Computed properties of Au2CuSn3 (P-6m2)

The starting structure is that of AuSn (P6_3/mmc), with 1/3 of the Au replaced by Cu in one ordered arrangement.

How was it computed?
VASP relaxed the cell in r2SCAN, with PBE PAW potentials (Cu, Sn_d, Au), a 500 eV cutoff, Gaussian smearing of 0.1 eV. A copy was also relaxed with PBEsol (GPAW) and the machine-learned potential MACE-MPA-0.

Computing times, on virtual CPUs of a shared server
Method | k-points | One run
r2SCAN (VASP) | 9×9×2 | not given
r2SCAN (GPAW) | 9×9×2 | 4.7 min on 8 CPUs
PBEsol (GPAW) | 9×9×2 | 2.2 min on 6 CPUs
LAK (VASP) | 9×9×2 | not given
MACE-MPA-0 | n/a | under 1 s on 1 CPU
One run is the wall time to compute the 12-atom cell from scratch, at fixed geometry with those k-points, plus any analysis of its bands, orbitals and charges, which differs between methods.

The density of states is a broadened average over interpolated bands, and can be 20% or more from the value at the Fermi level itself.

What does the calculation predict?
Method | Formation energy (eV/atom) | Volume per atom (Å³) | Bulk modulus (GPa) | Density of states within 0.4 eV of E_F (states/eV per atom)
r2SCAN | −0.098 | 21.51 | n/a | 0.32
PBEsol | −0.181 | 21.11 | n/a | 0.33
MACE-MPA-0 | −0.132 | 22.38 | 70 | n/a

It has no band gap in r2SCAN.

What is known of its stability?
At 0 K, MACE-MPA-0 finds no imaginary vibration in a supercell of 48 atoms.

Where are the atoms?
The crystal is hexagonal (P-6m2). Its primitive cell in extended XYZ format, in Å:
12
Lattice="4.2905 0 0 -2.1453 3.7157 0 0 0 16.1915" pbc="T T T"
Cu 0 0 1.215
Cu 0 0 14.977
Sn 2.145 1.239 2.419
Sn 0 2.477 0
Sn 2.145 1.239 8.096
Sn 0 2.477 5.268
Sn 2.145 1.239 13.773
Sn 0 2.477 10.923
Au 0 0 6.674
Au 0 0 3.825
Au 0 0 12.367
Au 0 0 9.517